Relaxed structures: CrRh4

In CrRh4, every Rh atom was replaced by Cu, Ru or Pt. Each began in the structure of CrRh4, and the atoms and the lattice relaxed within its symmetry.

CrPt4 (I4/m), held on the lattice of CrRh4, relaxed in r2SCAN (VASP):
{"group": "I4/m", "cell": {"a": 5.996, "c": 3.812}, "sites": [["Cr", "2a", 0, 0, 0], ["Pt", "8h", 0.1027, 0.705, 0.5]]}

CrPt4 (I4/m), held on the lattice of CrRh4, relaxed in PBEsol (VASP):
{"group": "I4/m", "cell": {"a": 5.92, "c": 3.757}, "sites": [["Cr", "2a", 0, 0, 0], ["Pt", "8h", 0.1025, 0.7048, 0.5]]}
